Crystal record: Zr6PdSi2 (P-62m)

Zr6PdSi2 was built from Zr6PtSi2 (P-62m) by replacing Pt by Pd.

Structure relaxed by r2SCAN in our DFT code. Relaxed separately: the hybrid HSE06 (our DFT code).

Computing times, on virtual CPUs of a shared AMD EPYC server
Method | k-points | One run
r2SCAN (our DFT code) | 5×5×9 | 48 s on 1 CPU
mBEEF (VASP) | 5×5×9 | not given
rSCAN (GPAW) | 5×5×9 | not given
HSE06 (our DFT code) | 5×5×9 | 68 s on 6 CPUs
One run is the wall time to compute the 9-atom cell from scratch, at fixed geometry with those k-points, plus any analysis of its bands, orbitals and charges, which differs between methods.

The resistivity is only the part that phonons cause in a perfect, ordered crystal, by the Boltzmann equation with harmonic phonons and no thermal expansion. In tests, half of 74 compounds measured 1.1 to 2 times r2SCAN's value, or 1.2 to 2.1 times PBEsol's, in part from their defects. A quarter measured more, carbides often several times as much, and a few about a third less than was computed. With a mean free path under about 3 nm a real metal's resistivity begins to saturate. That is left out, and may be why PBEsol puts titanium's and vanadium's about 25% high. Vanadium's is 60% high in r2SCAN, which makes its coupling too strong. The mean over directions is the inverse of the mean conductivity, and is near a polycrystal's value. HSE06 tends to make a metal's bands too wide and its moments too large, so a GGA is often nearer to measurement.

The crystal is hexagonal (P-62m). Its primitive cell in JSON:
{"lattice_angstrom": [[7.5884, 0.0, 0.0], [-3.7942, 6.5717, 0.0], [0.0, 0.0, 3.6051]], "species": ["Si", "Si", "Zr", "Zr", "Zr", "Zr", "Zr", "Zr", "Pd"], "fractional": [[0.6667, 0.3333, 0.5], [0.3333, 0.6667, 0.5], [0.0, 0.5876, 0.0], [0.5876, 0.0, 0.0], [0.4124, 0.4124, 0.0], [0.0, 0.2644, 0.5], [0.2644, 0.0, 0.5], [0.7356, 0.7356, 0.5], [0.0, 0.0, 0.0]]}

Formation energy (eV/atom): r2SCAN gives −0.627, HSE06 gives −0.654
Volume per atom (Å³): r2SCAN gives 19.98, HSE06 gives 19.84
Resistivity from phonons at 300 K (mean over directions), in μΩ cm: r2SCAN gives 79.4

It has no band gap in r2SCAN, and the states at the Fermi level are mainly Zr d. It has none in HSE06 either.

At 0 K, r2SCAN finds no imaginary vibration in a supercell of 144 atoms.